Relaxed structures: ScZnVO4

In ScZnVO4, one O atom in 16 (next to 2 Sc, 1 V and 1 Zn) was replaced by N, F or S. All runs used one cell of 28 atoms, in which the atoms and the lattice relaxed.

ScZnVO4 (Imma), spin-polarized, relaxed in r2SCAN+D3(BJ)-ATM:
{"group": "Imma", "cell": {"a": 5.86, "b": 6.139, "c": 8.605}, "sites": [["O", "8h", 0, 0.022, 0.7554], ["O", "8i", 0.2375, 0.25, 0.9859], ["Sc", "4a", 0, 0, 0], ["V", "4d", 0.25, 0.25, 0.75], ["Zn", "4e", 0, 0.25, 0.3745]]}

N substituting for O (next to 2 Sc, 1 V and 1 Zn) in ScZnVO4 (Imma), 1 in 16, spin-polarized, relaxed in r2SCAN:
28
Lattice="-5.9374 0 0.0052 0 -6.1451 0 -0.0078 0 8.5808" pbc="T T T"
O -1.398 -4.609 0.092
N -4.46 -4.609 0.249
Zn -3.003 -1.536 1.075
V -4.434 -4.609 1.981
O -5.926 -5.985 2.119
O -5.926 -3.232 2.119
O -2.962 -5.999 2.196
V -1.48 -4.609 2.159
O -2.962 -3.219 2.196
Zn -5.933 -1.536 3.241
O -4.36 -4.609 4.145
O -1.571 -4.609 4.205
Sc -2.969 -6.136 4.297
Sc -2.969 -3.082 4.297
O -1.578 -1.536 4.372
O -4.384 -1.536 4.45
Zn -5.913 -4.609 5.338
O -2.962 -2.923 6.401
V -4.466 -1.536 6.445
V -1.488 -1.536 6.43
O -2.962 -0.15 6.401
O -0.02 -2.933 6.477
O -0.02 -0.14 6.477
Zn -2.998 -4.609 7.512
O -4.557 -1.536 8.441
O -1.429 -1.536 8.508
Sc -0.058 -3.062 8.579
Sc -0.058 -0.01 8.579

N substituting for O (next to 2 Sc, 1 V and 1 Zn) in ScZnVO4 (Imma), 1 in 16, spin-polarized, relaxed in PBEsol:
28
Lattice="-5.8389 0 -0.0052 0 -6.1425 0 0.0074 0 8.5568" pbc="T T T"
Sc -0.028 -3.07 0.019
Sc -0.028 -0.001 0.019
O -1.395 -4.607 0.117
N -4.377 -4.607 0.235
Zn -2.949 -1.536 1.046
V -4.314 -4.607 1.988
O -5.819 -5.964 2.112
V -1.505 -4.607 2.137
O -5.819 -3.249 2.112
O -2.922 -6.031 2.187
O -2.922 -3.183 2.187
Zn -5.825 -1.536 3.184
O -4.274 -4.607 4.128
O -1.538 -4.607 4.162
Sc -2.918 -6.141 4.298
Sc -2.918 -3.072 4.298
O -4.313 -1.536 4.412
O -1.517 -1.536 4.396
Zn -5.813 -4.607 5.305
O -2.915 -2.892 6.388
V -4.426 -1.536 6.41
V -1.405 -1.536 6.409
O -2.915 -0.179 6.388
O -5.832 -2.956 6.452
O -5.832 -0.115 6.452
Zn -2.945 -4.607 7.467
O -4.474 -1.536 8.415
O -1.389 -1.536 8.434

N substituting for O (next to 2 Sc, 1 V and 1 Zn) in ScZnVO4 (Imma), 1 in 16, spin-polarized, relaxed in r2SCAN+D3(BJ)-ATM:
28
Lattice="-5.9228 0 0.0053 0 -6.1321 0 -0.0078 0 8.5613" pbc="T T T"
O -1.398 -4.599 0.092
N -4.449 -4.599 0.247
Zn -2.997 -1.533 1.076
V -4.423 -4.599 1.979
O -5.911 -5.974 2.116
O -5.911 -3.224 2.116
O -2.955 -5.989 2.19
V -1.477 -4.599 2.155
O -2.955 -3.209 2.19
Zn -5.917 -1.533 3.23
O -4.351 -4.599 4.134
O -1.564 -4.599 4.196
Sc -2.961 -6.124 4.286
Sc -2.961 -3.075 4.286
O -4.373 -1.533 4.438
O -1.572 -1.533 4.363
Zn -5.896 -4.599 5.329
O -2.955 -2.919 6.388
V -4.453 -1.533 6.431
V -1.486 -1.533 6.416
O -2.955 -0.147 6.388
O -0.019 -2.927 6.461
O -0.019 -0.139 6.461
Zn -2.993 -4.599 7.494
O -4.545 -1.533 8.424
O -1.428 -1.533 8.488
Sc -0.057 -3.056 8.56
Sc -0.057 -0.01 8.56

N substituting for O (next to 2 Sc, 1 V and 1 Zn) in ScZnVO4 (Imma), 1 in 16, spin-polarized, relaxed in HSEsol:
28
Lattice="-5.9307 0 0.0079 0 -6.0912 0 -0.0117 0 8.4838" pbc="T T T"
O -1.39 -4.568 0.109
N -4.464 -4.568 0.247
Zn -2.996 -1.523 1.061
V -4.433 -4.568 1.96
O -5.913 -5.923 2.102
V -1.473 -4.568 2.138
O -5.913 -3.213 2.102
O -2.964 -5.933 2.168
O -2.964 -3.204 2.168
Zn -5.93 -1.523 3.211
O -4.354 -4.568 4.102
O -1.577 -4.568 4.146
Sc -2.972 -6.083 4.246
Sc -2.972 -3.054 4.246
O -1.587 -1.523 4.323
O -4.375 -1.523 4.4
Zn -5.913 -4.568 5.28
O -2.957 -2.893 6.329
O -2.957 -0.153 6.329
O -0.027 -2.899 6.403
V -4.46 -1.523 6.376
V -1.495 -1.523 6.357
O -0.027 -0.147 6.403
Zn -2.991 -4.568 7.434
O -4.56 -1.523 8.35
O -1.425 -1.523 8.411
Sc -0.057 -3.035 8.482
Sc -0.057 -0.011 8.482

F substituting for O (next to 2 Sc, 1 V and 1 Zn) in ScZnVO4 (Imma), 1 in 16, spin-polarized, relaxed in r2SCAN:
28
Lattice="-5.8995 0 -0.0022 0 -6.1799 0 0.0031 0 8.6507" pbc="T T T"
Sc -0.078 -3.037 0.017
Sc -0.078 -0.053 0.017
F -4.473 -4.635 0.066
O -1.384 -4.635 0.096
Zn -3.004 -1.545 1.133
O -5.88 -6.067 2.093
O -5.88 -3.202 2.093
O -2.969 -6.03 2.211
V -4.464 -4.635 2.241
V -1.446 -4.635 2.182
O -2.969 -3.24 2.211
Zn -5.886 -1.545 3.241
O -4.341 -4.635 4.246
O -1.549 -4.635 4.23
Sc -2.94 -3.081 4.313
Sc -2.94 -0.009 4.313
O -4.348 -1.545 4.447
O -1.543 -1.545 4.416
Zn -5.895 -4.635 5.409
O -2.938 -2.937 6.435
O -2.938 -0.153 6.435
V -4.47 -1.545 6.485
V -1.426 -1.545 6.467
O -0.008 -2.993 6.573
O -0.008 -0.097 6.573
Zn -2.736 -4.635 7.357
O -4.539 -1.545 8.551
O -1.423 -1.545 8.574

F substituting for O (next to 2 Sc, 1 V and 1 Zn) in ScZnVO4 (Imma), 1 in 16, spin-polarized, relaxed in r2SCAN+D3(BJ)-ATM:
28
Lattice="-5.8835 0 -0.0031 0 -6.1688 0 0.0044 0 8.6299" pbc="T T T"
Sc -0.078 -3.032 0.018
Sc -0.078 -0.052 0.018
F -4.458 -4.627 0.062
O -1.382 -4.627 0.092
Zn -2.997 -1.542 1.133
O -5.865 -6.061 2.088
O -5.865 -3.192 2.088
O -2.958 -6.02 2.203
V -4.453 -4.627 2.233
V -1.438 -4.627 2.177
O -2.958 -3.233 2.203
Zn -5.869 -1.542 3.231
O -4.329 -4.627 4.237
O -1.543 -4.627 4.224
Sc -2.931 -3.077 4.3
Sc -2.931 -0.007 4.3
O -4.336 -1.542 4.437
O -1.537 -1.542 4.407
Zn -5.877 -4.627 5.399
O -2.931 -2.932 6.42
O -2.931 -0.152 6.42
V -4.455 -1.542 6.469
V -1.424 -1.542 6.451
O -0.007 -2.988 6.556
O -0.007 -0.096 6.556
Zn -2.732 -4.627 7.339
O -4.523 -1.542 8.528
O -1.421 -1.542 8.551

F substituting for O (next to 2 Sc, 1 V and 1 Zn) in ScZnVO4 (Imma), 1 in 16, spin-polarized, relaxed in HSEsol:
28
Lattice="-5.8829 0 -0.0061 0 -6.1194 0 0.0089 0 8.5895" pbc="T T T"
Sc -0.075 -3.008 0.019
Sc -0.075 -0.052 0.019
F -4.463 -4.59 0.058
O -1.372 -4.59 0.078
Zn -2.991 -1.53 1.114
O -5.873 -5.985 2.07
O -5.873 -3.194 2.07
O -2.946 -5.983 2.197
V -4.414 -4.59 2.208
V -1.47 -4.59 2.159
O -2.946 -3.196 2.197
Zn -5.87 -1.53 3.223
O -4.317 -4.59 4.212
O -1.555 -4.59 4.213
Sc -2.932 -3.052 4.279
Sc -2.932 -0.007 4.279
O -4.321 -1.53 4.402
O -1.544 -1.53 4.394
Zn -5.874 -4.59 5.358
O -2.935 -2.915 6.386
V -4.419 -1.53 6.446
V -1.459 -1.53 6.427
O -2.935 -0.145 6.386
O 0.002 -2.934 6.527
O 0.002 -0.125 6.527
Zn -2.721 -4.59 7.313
O -4.525 -1.53 8.505
O -1.412 -1.53 8.506

S substituting for O (next to 2 Sc, 1 V and 1 Zn) in ScZnVO4 (Imma), 1 in 16, spin-polarized, relaxed in r2SCAN:
28
Lattice="-6.0305 0 0.0138 0 -6.2098 0 -0.02 0 8.6773" pbc="T T T"
Sc -0.154 -3.043 0.046
Sc -0.154 -0.062 0.046
O -1.371 -4.657 0.115
Zn -3.129 -1.552 1.087
O -0.045 -6.058 2.162
V -1.529 -4.657 2.215
O -0.045 -3.257 2.162
O -3.016 -6.065 2.271
V -4.552 -4.657 2.281
O -3.016 -3.249 2.271
Zn -6.028 -1.552 3.315
O -4.447 -4.657 4.269
O -1.615 -4.657 4.292
Sc -2.998 -3.091 4.343
Sc -2.998 -0.014 4.343
O -1.605 -1.552 4.413
O -4.449 -1.552 4.514
Zn -6.022 -4.657 5.464
O -2.969 -2.912 6.415
O -2.969 -0.193 6.415
V -4.56 -1.552 6.542
V -1.503 -1.552 6.465
O -0.068 -2.937 6.558
O -0.068 -0.168 6.558
Zn -2.675 -4.657 7.294
O -4.712 -1.552 8.555
O -1.558 -1.552 8.582
S -4.393 -4.657 8.656

S substituting for O (next to 2 Sc, 1 V and 1 Zn) in ScZnVO4 (Imma), 1 in 16, spin-polarized, relaxed in PBEsol:
28
Lattice="-5.9339 0 0.0184 0 -6.2024 0 -0.0263 0 8.6398" pbc="T T T"
Sc -0.137 -3.046 0.083
Sc -0.137 -0.055 0.083
O -1.371 -4.652 0.153
Zn -3.073 -1.551 1.062
O -0.03 -6.02 2.171
V -4.418 -4.652 2.247
V -1.565 -4.652 2.205
O -0.03 -3.284 2.171
O -2.981 -6.094 2.257
O -2.981 -3.21 2.257
Zn -5.943 -1.551 3.269
O -1.6 -4.652 4.241
O -4.365 -4.652 4.277
Sc -2.986 -3.085 4.34
Sc -2.986 -0.016 4.34
O -1.56 -1.551 4.44
O -4.399 -1.551 4.479
Zn -5.938 -4.652 5.424
O -2.93 -2.874 6.403
V -1.43 -1.551 6.433
O -2.93 -0.227 6.403
O -0.058 -2.959 6.53
V -4.546 -1.551 6.51
O -0.058 -0.142 6.53
Zn -2.62 -4.652 7.227
O -4.658 -1.551 8.544
O -1.533 -1.551 8.497
S -4.312 -4.652 8.603

S substituting for O (next to 2 Sc, 1 V and 1 Zn) in ScZnVO4 (Imma), 1 in 16, spin-polarized, relaxed in r2SCAN+D3(BJ)-ATM:
28
Lattice="-6.0154 0 0.0132 0 -6.1966 0 -0.0191 0 8.6552" pbc="T T T"
Sc -0.154 -3.036 0.046
Sc -0.154 -0.062 0.046
O -1.371 -4.647 0.116
Zn -3.122 -1.549 1.088
O -0.045 -6.048 2.158
V -1.525 -4.647 2.209
O -0.045 -3.247 2.158
O -3.008 -6.055 2.263
V -4.541 -4.647 2.274
O -3.008 -3.239 2.263
Zn -6.011 -1.549 3.301
O -4.436 -4.647 4.258
O -1.608 -4.647 4.281
Sc -2.99 -3.085 4.331
Sc -2.99 -0.014 4.331
O -1.597 -1.549 4.404
O -4.438 -1.549 4.501
Zn -6.005 -4.647 5.454
O -2.964 -2.906 6.4
V -1.499 -1.549 6.449
O -2.964 -0.192 6.4
O -0.066 -2.934 6.541
V -4.548 -1.549 6.525
O -0.066 -0.164 6.541
Zn -2.665 -4.647 7.27
O -4.699 -1.549 8.535
S -4.379 -4.647 8.632
O -1.558 -1.549 8.557

S substituting for O (next to 2 Sc, 1 V and 1 Zn) in ScZnVO4 (Imma), 1 in 16, spin-polarized, relaxed in HSEsol:
28
Lattice="-6.0166 0 0.0153 0 -6.1553 0 -0.0222 0 8.5884" pbc="T T T"
Sc -0.15 -3.016 0.044
Sc -0.15 -0.061 0.044
O -1.367 -4.616 0.124
Zn -3.118 -1.539 1.073
O -0.048 -5.998 2.139
O -0.048 -3.235 2.139
O -3.009 -6.006 2.246
V -1.531 -4.616 2.189
O -3.009 -3.227 2.246
V -4.542 -4.616 2.267
Zn -6.019 -1.539 3.283
O -4.431 -4.616 4.227
O -1.615 -4.616 4.239
Sc -2.992 -3.064 4.299
Sc -2.992 -0.014 4.299
O -1.607 -1.539 4.374
O -4.435 -1.539 4.473
Zn -6.008 -4.616 5.413
O -2.969 -2.884 6.35
O -2.969 -0.193 6.35
V -1.509 -1.539 6.401
O -0.064 -2.906 6.492
V -4.547 -1.539 6.478
O -0.064 -0.172 6.492
Zn -2.668 -4.616 7.222
O -4.708 -1.539 8.466
O -1.551 -1.539 8.487
S -4.39 -4.616 8.566
